Relaxed structures: Sn

Biaxial strain was applied to pure Sn in the (001) plane. Positive strain is tensile. The atoms and the rest of the lattice relaxed, so that the only stress is the imposed one.

Sn (Imma), -1.5% biaxial strain in the (001) plane, relaxed in PBEsol (GPAW):
{"group": "Imma", "cell": {"a": 5.578, "b": 5.86, "c": 3.19}, "sites": [["Sn", "4e", 0, 0.25, 0.0734]]}

Sn (Imma), -3% biaxial strain in the (001) plane, relaxed in PBEsol (GPAW):
{"group": "Imma", "cell": {"a": 5.493, "b": 5.771, "c": 3.235}, "sites": [["Sn", "4e", 0, 0.25, 0.9282]]}

Sn (Imma), -4.5% biaxial strain in the (001) plane, relaxed in PBEsol (GPAW):
{"group": "Imma", "cell": {"a": 5.408, "b": 5.681, "c": 3.314}, "sites": [["Sn", "4e", 0, 0.25, 0.0719]]}

Sn (Imma), -4.5% biaxial strain in the (001) plane, other dimensions held, relaxed in PBEsol (GPAW):
{"group": "Imma", "cell": {"a": 5.408, "b": 5.681, "c": 3.168}, "sites": [["Sn", "4e", 0, 0.25, 0.9316]]}
